Relaxed structures: As4Se4BrClI2

A uniaxial stress strained a sheet of As4Se4BrClI2 along a shortest lattice vector. Positive strain is tensile. The atoms and the rest of the lattice relaxed, so that the only stress is the imposed one.

A sheet of As4Se4BrClI2, unstable to distortion according to a learned potential, relaxed in PBEsol (GPAW):
12
Lattice="3.8178 0 0 0 9.823 0 0 0 19.6982" pbc="T T F"
Se 0 9.341 6.369
As 1.909 1.222 6.949
Cl 1.909 6.872 7.778
I 0 3.276 7.859
As 0 8.438 8.638
Se 1.909 0.358 9.211
Se 0 5.266 10.482
As 1.909 3.529 11.075
I 1.909 8.209 11.832
Br 0 1.821 12.046
As 0 6.153 12.734
Se 1.909 4.454 13.332

A sheet of As4Se4BrClI2, +0.75% uniaxial strain along a shortest lattice vector, relaxed in PBEsol (GPAW):
12
Lattice="3.8464 0 0 0 9.773 0 0 0 19.6982" pbc="T T F"
Se 0 9.296 6.368
As 1.923 1.217 6.947
I 0 3.262 7.845
Cl 1.923 6.83 7.79
As 0 8.395 8.635
Se 1.923 0.358 9.211
Se 0 5.239 10.483
As 1.923 3.51 11.077
I 1.923 8.171 11.846
Br 0 1.805 12.034
As 0 6.122 12.736
Se 1.923 4.434 13.332

A sheet of As4Se4BrClI2, +1.5% uniaxial strain along a shortest lattice vector, relaxed in PBEsol (GPAW):
12
Lattice="3.8751 0 0 0 9.7383 0 0 0 19.6982" pbc="T T F"
Se 0 9.259 6.371
As 1.938 1.21 6.945
I 0 3.25 7.832
Cl 1.938 6.809 7.798
As 0 8.365 8.638
Se 1.938 0.353 9.208
Se 0 5.221 10.486
As 1.938 3.5 11.076
I 1.938 8.143 11.858
Br 0 1.802 12.026
As 0 6.1 12.738
Se 1.938 4.417 13.33

A sheet of As4Se4BrClI2, +2.25% uniaxial strain along a shortest lattice vector, relaxed in PBEsol (GPAW):
12
Lattice="3.9037 0 0 0 9.6891 0 0 0 19.6982" pbc="T T F"
Se 0 9.212 6.37
As 1.952 1.206 6.94
I 0 3.237 7.817
Cl 1.952 6.771 7.806
As 0 8.322 8.635
Se 1.952 0.352 9.205
Se 0 5.194 10.489
As 1.952 3.481 11.078
I 1.952 8.105 11.873
Br 0 1.788 12.018
As 0 6.071 12.741
Se 1.952 4.395 13.332

A sheet of As4Se4BrClI2, +2.25% uniaxial strain along a shortest lattice vector, other dimensions held, relaxed in PBEsol (GPAW):
12
Lattice="3.9037 0 0 0 9.8233 0 0 0 19.6982" pbc="T T F"
Se 0 9.351 6.385
As 1.952 1.206 6.962
I 0 3.242 7.839
Cl 1.952 6.905 7.811
As 0 8.45 8.648
Se 1.952 0.345 9.224
Se 0 5.254 10.469
As 1.952 3.542 11.066
I 1.952 8.183 11.855
Br 0 1.852 12.013
As 0 6.141 12.718
Se 1.952 4.469 13.316
